Relaxed structures: La3Pb7

Films of La3Pb7 were cut with (010) or (100) faces. Each has the bulk's composition, and bare surfaces. The in-plane lattice was held at the bulk's, and all atoms relaxed.

The (010) surface of La3Pb7 (Cmmm), 13.0 Å film, relaxed in PBEsol:
10
Lattice="4.81 0 0 0 4.7283 0 0 0 23.7483" pbc="T T F"
Pb 2.405 0 6.816
La 0 2.364 7.091
Pb 0 0 9.391
Pb 2.405 2.364 9.382
Pb 2.405 0 11.874
La 0 2.364 11.874
Pb 0 0 14.358
Pb 2.405 2.364 14.367
La 0 2.364 16.657
Pb 2.405 0 16.933
